NaLiNbO2 (Cm)

NaLiNbO2 was derived from NaLiVO2 (P3m1; itself made from Li2VO2 by substitution) by replacing V by Nb.

Method
PBE: plane-wave DFT (VASP), gave the structure
PET-OMat-S: machine-learned potential, relaxed for itself

Computing times, on virtual CPUs of a shared server
Method | k-points | One run
PBE (VASP) | 11×6×4 | 4 min on 1 CPU
PET-OMat-S | n/a | under 1 s on 1 CPU
One run is the wall time to compute the 10-atom cell from scratch, at fixed geometry with those k-points, plus any analysis of its bands, orbitals and charges, which differs between methods.

A machine-learned potential finds that this structure, once disturbed, distorts and gains at least 35 meV per atom. The relaxed crystal lies within 0.1 Å of the higher symmetry P3m1. In a test of crystals so near a higher symmetry, about one in twenty had stopped over 1 meV per atom short of its minimum. The density of states is a broadened average over interpolated bands, and can be 20% or more from the value at the Fermi level itself.

Properties
Property | Method and value
Formation energy (eV/atom) | PBE gives −1.689
Volume per atom (Å³) | PBE gives 12.94, PET-OMat-S gives 12.99
Bulk modulus (GPa) | PET-OMat-S gives 72
Density of states within 0.4 eV of E_F (states/eV per atom) | PBE gives 0.32

It has no band gap in PBE.

Stability
At 0 K, PET-OMat-S finds it unstable, with imaginary vibration at the zone centre (down to 225i cm⁻¹).

Structure
The crystal is monoclinic (Cm). Its 10-atom cell in extended XYZ format, in Å:
10
Lattice="2.9466 0 0 0 -0.0218 5.075 0 -8.6511 -0.0239" pbc="T T T"
Li 1.473 -6.845 0.831
Li 0 -6.856 3.368
O 0 -5.879 1.679
O 1.473 -3.04 0.833
O 1.473 -5.89 4.217
O 0 -3.051 3.371
Na 0 -1.472 1.683
Na 1.473 -1.483 4.221
Nb 0 -4.414 -0.012
Nb 1.473 -4.425 2.526